Relaxed structures: Mo2BC

In Mo2BC, one C atom in 8 was replaced by N, Si or P. All runs used one cell of 32 atoms, in which the atoms and the lattice relaxed.

Mo2BC (Cmcm), relaxed in r2SCAN:
{"group": "Cmcm", "cell": {"a": 3.096, "b": 17.414, "c": 3.066}, "sites": [["B", "4c", 0, 0.4716, 0.25], ["C", "4c", 0, 0.1914, 0.25], ["Mo", "4c", 0, 0.0718, 0.25], ["Mo", "4c", 0, 0.3153, 0.25]]}

Mo2BC (Cmcm), relaxed in PBEsol:
{"group": "Cmcm", "cell": {"a": 3.077, "b": 17.352, "c": 3.049}, "sites": [["B", "4c", 0, 0.4716, 0.25], ["C", "4c", 0, 0.1914, 0.25], ["Mo", "4c", 0, 0.0721, 0.25], ["Mo", "4c", 0, 0.3145, 0.25]]}

Mo2BC (Cmcm), relaxed in r2SCAN+rVV10:
{"group": "Cmcm", "cell": {"a": 3.091, "b": 17.383, "c": 3.062}, "sites": [["B", "4c", 0, 0.4715, 0.25], ["C", "4c", 0, 0.1915, 0.25], ["Mo", "4c", 0, 0.0718, 0.25], ["Mo", "4c", 0, 0.3155, 0.25]]}

Mo2BC (Cmcm), relaxed in HSE06:
{"group": "Cmcm", "cell": {"a": 3.072, "b": 17.317, "c": 3.049}, "sites": [["B", "4c", 0, 0.4715, 0.25], ["C", "4c", 0, 0.1913, 0.25], ["Mo", "4c", 0, 0.0721, 0.25], ["Mo", "4c", 0, 0.315, 0.25]]}

N substituting for C in Mo2BC (Cmcm), 1 in 8, relaxed in r2SCAN:
32
Lattice="-6.2061 0 -0.0008 3.1023 0 -6.134 1.5519 -8.677 3.0674" pbc="T T T"
B -1.552 -0.502 -5.368
B 1.551 -0.512 -5.367
Mo -0.078 -5.481 -3.798
Mo 3.18 -5.474 -3.797
C -0.013 -3.327 -3.841
C 3.115 -3.319 -3.83
Mo -0.005 -1.252 -3.826
Mo -3.099 -1.242 -3.824
C 1.551 -5.357 -2.35
Mo -1.553 -7.437 -2.293
Mo 1.553 -7.437 -2.307
C -1.551 -5.357 -2.25
Mo -1.541 -3.216 -2.254
Mo 1.54 -3.216 -2.346
B -4.65 -0.477 -2.306
B -1.557 -0.477 -2.296
B 0.002 -8.179 -0.765
B 3.101 -8.185 -0.768
Mo -3.18 -5.474 -0.804
Mo 0.077 -5.481 -0.803
C -3.116 -3.319 -0.771
C 0.013 -3.327 -0.76
Mo 0.005 -1.252 -0.775
Mo -3.108 -1.242 -0.778
Mo -1.551 -7.399 0.767
Mo 1.552 -7.431 0.767
C -4.654 -5.358 0.766
N -1.551 -5.347 0.767
Mo -4.654 -3.216 0.766
Mo -1.551 -3.171 0.767
B -3.105 -8.179 2.298
B 0.002 -8.185 2.302

N substituting for C in Mo2BC (Cmcm), 1 in 8, relaxed in PBEsol:
32
Lattice="-6.1655 0 -0.0002 3.0825 0 -6.0975 1.5415 -8.6508 3.0488" pbc="T T T"
B -1.542 -0.497 -5.335
B 1.541 -0.507 -5.335
Mo -0.066 -5.45 -3.781
Mo 3.148 -5.445 -3.781
C -0.011 -3.316 -3.814
C 3.093 -3.31 -3.809
Mo -0.004 -1.252 -3.805
Mo -3.079 -1.243 -3.803
Mo -1.543 -7.41 -2.279
Mo 1.543 -7.41 -2.294
C 1.541 -5.342 -2.329
Mo -1.537 -3.217 -2.254
Mo 1.537 -3.217 -2.319
B -4.62 -0.476 -2.29
B -1.546 -0.476 -2.283
C -1.542 -5.342 -2.244
B 0.002 -8.156 -0.761
B 3.08 -8.161 -0.763
Mo -3.148 -5.445 -0.792
Mo 0.066 -5.45 -0.792
C -3.094 -3.31 -0.764
C 0.011 -3.316 -0.759
Mo 0.003 -1.252 -0.768
Mo -3.086 -1.243 -0.77
Mo -1.541 -7.372 0.762
Mo 1.541 -7.404 0.762
C -4.624 -5.342 0.762
N -1.541 -5.33 0.762
Mo -4.624 -3.217 0.762
Mo -1.541 -3.186 0.762
B -3.085 -8.156 2.286
B 0.002 -8.161 2.288

N substituting for C in Mo2BC (Cmcm), 1 in 8, relaxed in r2SCAN+rVV10:
32
Lattice="-6.1941 0 -0.0013 3.0958 0 -6.1246 1.5492 -8.6637 3.0629" pbc="T T T"
B -1.55 -0.503 -5.36
B 1.547 -0.513 -5.359
Mo -0.076 -5.476 -3.796
Mo 3.17 -5.467 -3.793
C -0.013 -3.324 -3.837
C 3.108 -3.315 -3.822
Mo -0.005 -1.25 -3.82
Mo -3.093 -1.241 -3.818
Mo -1.55 -7.425 -2.29
Mo 1.549 -7.425 -2.304
C 1.547 -5.348 -2.346
Mo -1.534 -3.209 -2.255
Mo 1.533 -3.209 -2.339
B -4.641 -0.478 -2.302
B -1.554 -0.478 -2.293
C -1.548 -5.348 -2.248
B 0.002 -8.165 -0.764
B 3.095 -8.171 -0.766
Mo -3.171 -5.467 -0.801
Mo 0.075 -5.476 -0.798
C -3.109 -3.315 -0.772
C 0.012 -3.324 -0.757
Mo 0.004 -1.25 -0.774
Mo -3.102 -1.241 -0.777
Mo -1.548 -7.388 0.765
Mo 1.549 -7.419 0.766
C -4.645 -5.348 0.765
N -1.548 -5.336 0.765
Mo -4.645 -3.207 0.765
Mo -1.548 -3.165 0.765
B -3.099 -8.165 2.295
B 0.003 -8.171 2.298

N substituting for C in Mo2BC (Cmcm), 1 in 8, relaxed in HSE06:
32
Lattice="-6.1631 0 -0.0025 3.0791 0 -6.0984 1.542 -8.6236 3.0504" pbc="T T T"
B -1.543 -0.502 -5.338
B 1.539 -0.512 -5.337
Mo -0.084 -5.445 -3.777
Mo 3.16 -5.429 -3.77
C -0.018 -3.307 -3.829
C 3.095 -3.294 -3.797
Mo -3.077 -1.238 -3.801
Mo -0.007 -1.248 -3.805
Mo -1.542 -7.387 -2.281
Mo 1.541 -7.387 -2.294
C 1.537 -5.326 -2.342
Mo 1.509 -3.207 -2.338
B -4.618 -0.476 -2.295
B -1.547 -0.476 -2.282
C -1.539 -5.326 -2.232
Mo -1.511 -3.207 -2.237
B 0.002 -8.125 -0.76
B 3.079 -8.132 -0.763
Mo -3.162 -5.429 -0.804
Mo 0.082 -5.445 -0.798
C -3.097 -3.294 -0.777
Mo -3.088 -1.238 -0.776
Mo 0.005 -1.248 -0.77
C 0.016 -3.307 -0.746
Mo -1.54 -7.35 0.762
Mo 1.541 -7.381 0.763
C -4.622 -5.329 0.761
N -1.54 -5.312 0.762
Mo -4.622 -3.205 0.761
Mo -1.54 -3.157 0.762
B -3.083 -8.125 2.284
B 0.003 -8.132 2.289

Si substituting for C in Mo2BC (Cmcm), 1 in 8, relaxed in r2SCAN:
32
Lattice="-6.2901 0 -0.0026 3.1425 0 -6.1939 1.5738 -8.7693 3.0982" pbc="T T T"
B -1.575 -0.51 -5.421
B 1.57 -0.512 -5.42
C -0.006 -3.345 -3.909
Mo -3.127 -1.264 -3.865
Mo -0.02 -1.249 -3.866
Mo -0.167 -5.539 -3.755
C -3.138 -3.328 -3.845
Mo 3.299 -5.475 -3.745
C 1.564 -5.417 -2.483
Mo 1.574 -7.536 -2.35
Mo 1.492 -3.257 -2.375
Mo -1.576 -7.536 -2.296
Mo -1.494 -3.257 -2.272
B -4.74 -0.52 -2.335
B -1.552 -0.52 -2.314
C -1.566 -5.417 -2.163
Mo -3.301 -5.475 -0.901
Mo 0.165 -5.539 -0.891
B 0.008 -8.273 -0.777
B 3.136 -8.298 -0.775
C -3.154 -3.328 -0.804
Mo -3.165 -1.264 -0.784
Mo 0.018 -1.249 -0.78
C 0.004 -3.345 -0.737
Mo -1.572 -7.662 0.774
Mo 1.573 -7.525 0.775
C -4.717 -5.425 0.772
Si -1.572 -5.384 0.774
Mo -4.717 -3.243 0.772
Mo -1.572 -3.045 0.774
B -3.153 -8.273 2.325
B 0.01 -8.298 2.325

Si substituting for C in Mo2BC (Cmcm), 1 in 8, relaxed in PBEsol:
32
Lattice="-6.2581 0 -0.0027 3.1264 0 -6.1593 1.5658 -8.7334 3.081" pbc="T T T"
B -1.567 -0.506 -5.391
B 1.562 -0.514 -5.39
C -0.005 -3.33 -3.885
C -3.123 -3.317 -3.827
Mo -3.109 -1.26 -3.84
Mo -0.023 -1.248 -3.842
Mo -0.174 -5.493 -3.733
Mo 3.292 -5.447 -3.724
C 1.558 -5.402 -2.484
Mo 1.499 -3.265 -2.369
Mo -1.569 -7.501 -2.279
Mo 1.567 -7.501 -2.341
Mo -1.501 -3.265 -2.252
B -4.716 -0.516 -2.324
B -1.544 -0.516 -2.299
C -1.56 -5.402 -2.136
Mo 0.172 -5.493 -0.888
Mo -3.294 -5.447 -0.897
B 3.118 -8.266 -0.772
B 0.01 -8.24 -0.772
C -3.137 -3.317 -0.796
Mo -3.151 -1.26 -0.783
Mo 0.021 -1.248 -0.778
C 0.003 -3.33 -0.736
Mo -1.564 -7.624 0.769
Mo 1.565 -7.488 0.771
C -4.693 -5.405 0.768
Si -1.564 -5.35 0.769
Mo -4.693 -3.255 0.768
Mo -1.564 -3.025 0.769
B 0.012 -8.266 2.314
B -3.139 -8.24 2.311

Si substituting for C in Mo2BC (Cmcm), 1 in 8, relaxed in r2SCAN+rVV10:
32
Lattice="-6.2773 0 -0.0022 3.1365 0 -6.1842 1.5704 -8.7553 3.0932" pbc="T T T"
B -1.571 -0.512 -5.413
B 1.567 -0.512 -5.412
C -0.005 -3.342 -3.904
Mo -3.121 -1.263 -3.858
Mo -0.018 -1.247 -3.859
Mo -0.166 -5.532 -3.752
C -3.132 -3.327 -3.838
Mo 3.291 -5.48 -3.74
C 1.561 -5.406 -2.477
Mo 1.49 -3.247 -2.363
Mo -1.573 -7.524 -2.293
Mo 1.571 -7.524 -2.346
Mo -1.491 -3.247 -2.276
B -4.73 -0.521 -2.331
B -1.549 -0.521 -2.311
C -1.563 -5.406 -2.162
Mo -3.292 -5.48 -0.899
Mo 0.164 -5.532 -0.887
B 0.009 -8.258 -0.776
B 3.13 -8.281 -0.774
C -3.147 -3.327 -0.804
Mo -3.158 -1.263 -0.783
Mo 0.017 -1.247 -0.78
C 0.004 -3.342 -0.735
Mo -1.569 -7.646 0.773
Mo 1.57 -7.511 0.774
C -4.708 -5.414 0.771
Si -1.569 -5.371 0.773
Mo -4.708 -3.229 0.771
Mo -1.569 -3.038 0.773
B -3.147 -8.258 2.321
B 0.009 -8.281 2.322

Si substituting for C in Mo2BC (Cmcm), 1 in 8, relaxed in HSE06:
32
Lattice="-6.2474 0 -0.0037 3.1201 0 -6.1636 1.5636 -8.7141 3.0836" pbc="T T T"
B -1.565 -0.514 -5.396
B 1.559 -0.514 -5.394
C 0.002 -3.329 -3.907
C -3.123 -3.304 -3.82
Mo -3.106 -1.26 -3.839
Mo -0.021 -1.245 -3.844
Mo -0.175 -5.508 -3.732
Mo 3.282 -5.422 -3.718
C 1.551 -5.39 -2.485
Mo 1.454 -3.252 -2.354
Mo -1.566 -7.486 -2.283
Mo 1.564 -7.486 -2.341
Mo -1.456 -3.252 -2.27
B -4.709 -0.516 -2.324
B -1.541 -0.516 -2.303
C -1.553 -5.39 -2.139
Mo 0.173 -5.508 -0.892
Mo -3.284 -5.422 -0.906
B 0.007 -8.214 -0.773
B 3.115 -8.244 -0.77
C -3.127 -3.304 -0.808
Mo -3.144 -1.26 -0.789
Mo 0.018 -1.245 -0.78
C -0.004 -3.329 -0.717
Mo -1.561 -7.608 0.77
Mo 1.562 -7.472 0.772
C -4.685 -5.391 0.768
Si -1.561 -5.341 0.77
Mo -4.685 -3.232 0.768
Mo -1.561 -3.015 0.77
B -3.13 -8.214 2.313
B 0.009 -8.244 2.313

P substituting for C in Mo2BC (Cmcm), 1 in 8, relaxed in r2SCAN:
32
Lattice="-6.2831 0 -0.0048 3.1368 0 -6.1972 1.5732 -8.7496 3.101" pbc="T T T"
B -1.575 -0.506 -5.426
B 1.567 -0.505 -5.423
C -3.125 -3.321 -3.851
C -0.022 -3.333 -3.901
Mo -3.127 -1.259 -3.873
Mo -0.02 -1.25 -3.869
Mo -0.177 -5.515 -3.771
Mo 3.303 -5.478 -3.759
C 1.563 -5.409 -2.489
Mo 1.512 -3.259 -2.399
Mo -1.574 -7.509 -2.3
Mo 1.57 -7.509 -2.349
Mo -1.516 -3.259 -2.25
B -4.73 -0.519 -2.341
B -1.557 -0.519 -2.314
C -1.566 -5.409 -2.161
Mo -3.306 -5.478 -0.891
Mo 0.173 -5.515 -0.879
B 0.008 -8.255 -0.776
B 3.132 -8.275 -0.777
C -3.162 -3.321 -0.803
Mo -3.16 -1.259 -0.781
Mo 0.017 -1.25 -0.78
C 0.019 -3.333 -0.748
Mo -1.57 -7.625 0.774
Mo 1.571 -7.513 0.776
C -4.712 -5.418 0.771
P -1.57 -5.373 0.774
Mo -4.712 -3.247 0.771
Mo -1.57 -3.042 0.774
B -3.149 -8.255 2.324
B 0.011 -8.275 2.329

P substituting for C in Mo2BC (Cmcm), 1 in 8, relaxed in PBEsol:
32
Lattice="-6.2465 0 -0.0036 3.1197 0 -6.1587 1.5634 -8.7177 3.0811" pbc="T T T"
B -1.565 -0.503 -5.391
B 1.559 -0.507 -5.39
C -0.018 -3.321 -3.876
C -3.108 -3.311 -3.829
Mo -3.108 -1.256 -3.845
Mo -0.02 -1.249 -3.843
Mo -0.173 -5.481 -3.747
Mo 3.285 -5.453 -3.738
C 1.555 -5.395 -2.478
Mo 1.51 -3.263 -2.377
Mo -1.565 -7.478 -2.283
Mo 1.562 -7.478 -2.338
B -4.702 -0.514 -2.325
B -1.547 -0.514 -2.299
Mo -1.513 -3.263 -2.244
C -1.558 -5.395 -2.142
Mo -3.287 -5.453 -0.882
Mo 0.171 -5.481 -0.873
B 0.01 -8.226 -0.771
B 3.112 -8.246 -0.773
C -3.141 -3.311 -0.795
Mo -3.142 -1.256 -0.779
Mo 0.018 -1.249 -0.777
C 0.015 -3.321 -0.744
Mo -1.561 -7.588 0.769
Mo 1.562 -7.479 0.771
C -4.684 -5.398 0.767
P -1.561 -5.341 0.769
Mo -4.684 -3.248 0.767
Mo -1.561 -3.031 0.769
B -3.132 -8.226 2.31
B 0.012 -8.246 2.314

P substituting for C in Mo2BC (Cmcm), 1 in 8, relaxed in r2SCAN+rVV10:
32
Lattice="-6.271 0 -0.0043 3.1313 0 -6.1869 1.5699 -8.7367 3.0956" pbc="T T T"
B -1.571 -0.508 -5.416
B 1.564 -0.505 -5.414
C -0.021 -3.33 -3.896
Mo -3.122 -1.257 -3.866
Mo -0.019 -1.249 -3.862
Mo -0.173 -5.512 -3.764
Mo 3.295 -5.475 -3.753
C -3.119 -3.318 -3.842
C 1.56 -5.399 -2.483
Mo 1.506 -3.248 -2.388
Mo -1.57 -7.498 -2.297
Mo 1.567 -7.498 -2.344
Mo -1.509 -3.248 -2.253
B -4.72 -0.52 -2.336
B -1.554 -0.52 -2.31
C -1.563 -5.399 -2.159
Mo -3.298 -5.475 -0.889
Mo 0.17 -5.512 -0.878
B 3.126 -8.259 -0.775
B 0.008 -8.241 -0.775
C -3.156 -3.318 -0.804
Mo -3.153 -1.257 -0.78
Mo 0.016 -1.249 -0.779
C 0.018 -3.33 -0.746
Mo -1.567 -7.612 0.773
Mo 1.568 -7.501 0.775
C -4.703 -5.409 0.77
P -1.567 -5.363 0.773
Mo -4.703 -3.238 0.77
Mo -1.567 -3.039 0.773
B 0.011 -8.259 2.325
B -3.143 -8.241 2.32

P substituting for C in Mo2BC (Cmcm), 1 in 8, relaxed in HSE06:
32
Lattice="-6.2388 0 -0.0066 3.1129 0 -6.1643 1.563 -8.6953 3.0855" pbc="T T T"
B -1.565 -0.507 -5.398
B 1.554 -0.506 -5.395
C -0.02 -3.316 -3.895
Mo -0.189 -5.479 -3.752
C -3.105 -3.299 -3.826
Mo -3.105 -1.255 -3.848
Mo -0.022 -1.246 -3.846
Mo 3.287 -5.43 -3.735
C 1.549 -5.382 -2.49
Mo 1.478 -3.258 -2.387
Mo -1.563 -7.458 -2.286
Mo 1.558 -7.458 -2.34
B -4.697 -0.516 -2.33
B -1.547 -0.516 -2.302
Mo -1.483 -3.258 -2.239
C -1.553 -5.382 -2.136
Mo 0.184 -5.479 -0.874
Mo -3.292 -5.43 -0.891
B 0.008 -8.198 -0.772
B 3.109 -8.221 -0.771
C -3.139 -3.299 -0.807
Mo -3.139 -1.255 -0.784
Mo 0.017 -1.246 -0.779
C 0.015 -3.316 -0.73
Mo -1.559 -7.574 0.769
Mo 1.561 -7.463 0.773
C -4.678 -5.383 0.766
P -1.559 -5.332 0.769
Mo -4.678 -3.23 0.766
Mo -1.559 -3.016 0.769
B -3.126 -8.198 2.31
B 0.012 -8.221 2.316
